Computed properties of MgScInAl (Pmmm)

The starting structure is a calculated one from the Alexandria database (agm005214994).

Method
r2SCAN: meta-GGA DFT (our DFT code), gave the structure
HSE06: hybrid DFT (our DFT code), relaxed for itself

Computing times, on virtual CPUs of a shared AMD EPYC server
Method | k-points | One run
r2SCAN (our DFT code) | 8×8×8 | 24 s on 1 CPU
r2SCAN+D3(BJ)-ATM (our DFT code) | 8×8×8 | 19 s on 1 CPU
OFR2 (VASP) | 8×8×8 | not given
HSE06 (our DFT code) | 7×7×7 | 40 s on 2 CPUs
HSE12s (our DFT code) | 7×7×7 | 35 s on 2 CPUs
One run is the wall time to compute the 4-atom cell from scratch, at fixed geometry with those k-points, plus any analysis of its bands, orbitals and charges, which differs between methods.

The plasma energy is the unscreened one, from the bands' slopes on the Fermi surface, which was sampled on a fine grid of its own, and not on the k-mesh. It is not the plasmon's energy, which is shifted by transitions between bands. Among metals that have been measured, Drude fits to optical data mostly come within 10% of such values for simple and noble metals. They are up to about 40% lower for transition metals and their compounds, and lower still for strongly correlated ones. The mean over directions is a root mean square. The resistivity is only the part that phonons cause in a perfect, ordered crystal, by the Boltzmann equation with harmonic phonons and no thermal expansion. In tests, half of 74 compounds measured 1.1 to 2 times r2SCAN's value, or 1.2 to 2.1 times PBEsol's, in part from their defects. A quarter measured more, carbides often several times as much, and a few about a third less than was computed. The mean over directions is the inverse of the mean conductivity, and is near a polycrystal's value. HSE06 tends to make a metal's bands too wide and its moments too large, so a GGA is often nearer to measurement.

Structure
{"space_group": "Pmmm (No. 47)", "abc_angstrom": [4.268, 4.32, 4.377], "angles": [90, 90, 90], "sites": [["Mg", "1g", 0, 0.5, 0.5], ["Al", "1f", 0.5, 0.5, 0], ["Sc", "1a", 0, 0, 0], ["In", "1d", 0.5, 0, 0.5]]}

Properties
Method | Formation energy (eV/atom) | Volume per atom (Å³) | Resistivity from phonons at 300 K (mean over directions), in μΩ cm | Drude plasma energy (mean over directions), in eV
r2SCAN | −0.395 | 20.17 | 8.19 | 5.03
HSE06 | −0.384 | 20.26 | n/a | n/a

It has no band gap in r2SCAN. It has none in HSE06 or HSE12s either.

Stability
At 0 K, r2SCAN finds no imaginary vibration in a supercell of 108 atoms.